Crystal record: Sr2Zn4TlIn (R-3m)

This crystal was derived from Sr2Hg4TlIn (R-3m; itself made from SrHg2Tl by substitution) by replacing Hg by Zn.

The geometry is from PBEsol (VASP, 450 eV cutoff) under symmetry constraints. Values from the machine-learned potential PET-OMAD-S follow a separate relaxation.

Computing times, on virtual CPUs of a shared server
Method | k-points | One run
PBEsol (VASP) | 9×9×9 | 5.1 min on 2 CPUs
LAK (VASP) | 9×9×9 | 6.6 min on 12 CPUs
PET-OMAD-S | n/a | under 1 s on 1 CPU
One run is the wall time to compute the 8-atom cell from scratch, at fixed geometry with those k-points, plus any analysis of its bands, orbitals and charges, which differs between methods.

The density of states is a broadened average over interpolated bands, and can be 20% or more from the value at the Fermi level itself.

Property | PBEsol | PET-OMAD-S
Formation energy (eV/atom) | −0.163 | −0.172
Volume per atom (Å³) | 22.17 | 22.10
Bulk modulus (GPa) | n/a | 41
Density of states at E_F (states/eV per atom) | 0.35 | n/a
Shear modulus (GPa) | n/a | 16
Debye temperature from elasticity (K) | n/a | 178
Highest phonon at Γ (cm⁻¹) | n/a | 162

It has no band gap in PBEsol.

At 0 K, local-orbital PBE+D3 in the program CP2K finds no imaginary vibration at the zone centre.

{"space_group": "R-3m (No. 166, hexagonal axes)", "abc_angstrom": [5.004, 5.004, 24.534], "angles": [90, 90, 120], "sites": [["Sr", "6c", 0, 0, 0.2498], ["In", "3a", 0, 0, 0], ["Zn", "6c", 0, 0, 0.3735], ["Zn", "6c", 0, 0, 0.1233], ["Tl", "3b", 0, 0, 0.5]]}